Relaxed structures: InGaNAs

The outermost plane of As on both faces of a (11-20) film of InGaNAs was replaced by P or Sb. The film has 16 atoms in its cell. They relaxed, at the in-plane lattice that an earlier step gave it.

A (11-20) film of InGaNAs, about 7 Å thick (on the ordered crystal's own axes), relaxed in PBEsol (Quantum ESPRESSO):
16
Lattice="6.926 -0.0082 0 -1.8795 5.9721 0 0 0 18.4138" pbc="T T F"
As 3.741 2.447 5.78
In 3.063 0.03 6.533
N -0.631 5.008 7.031
Ga 5.877 3.129 7.07
In 2.272 2.812 8
N 0.163 2.12 8.269
As 2.885 5.3 8.342
Ga 0.293 0.029 8.363
As 3.825 2.314 10.072
Ga -0.647 3.015 10.051
N -0.776 5.106 10.145
In 1.332 5.798 10.414
Ga 6.816 0.143 11.343
N 0.309 2.022 11.383
In 2.123 3.016 11.881
As 2.801 5.433 12.634

A (11-20) film of InGaNAs, about 7 Å thick (on the ordered crystal's own axes), with P for the outermost As, relaxed in PBEsol (Quantum ESPRESSO):
16
Lattice="6.926 -0.0082 0 -1.8795 5.9721 0 0 0 19.8572" pbc="T T F"
P 3.75 2.417 6.634
In 3.076 0.049 7.276
Ga 5.84 3.128 7.802
N -0.625 5.007 7.752
In 2.27 2.819 8.718
N 0.162 2.124 8.98
Ga 0.297 0.034 9.081
As 2.894 5.296 9.067
As 3.834 2.31 10.79
Ga -0.643 3.02 10.777
N -0.778 5.11 10.877
In 1.33 5.805 11.139
Ga 6.779 0.142 12.056
N 0.315 2.021 12.105
In 2.136 3.035 12.582
P 2.81 5.403 13.223

A (11-20) film of InGaNAs, about 7 Å thick (on the ordered crystal's own axes), with Sb for the outermost As, relaxed in PBEsol (Quantum ESPRESSO):
16
Lattice="6.926 -0.0082 0 -1.8795 5.9721 0 0 0 19.8572" pbc="T T F"
Sb 3.739 2.481 6.251
In 1.168 5.956 7.238
Ga 5.93 3.133 7.772
N -0.647 5.013 7.758
In 2.271 2.807 8.704
N 0.164 2.122 9.001
Ga 0.287 0.03 9.096
As 2.871 5.305 9.081
As 3.811 2.319 10.776
Ga -0.652 3.016 10.762
N -0.776 5.108 10.856
In 1.331 5.793 11.153
Ga 6.87 0.147 12.085
N 0.292 2.027 12.1
In 2.108 2.97 12.619
Sb 2.799 5.467 13.606
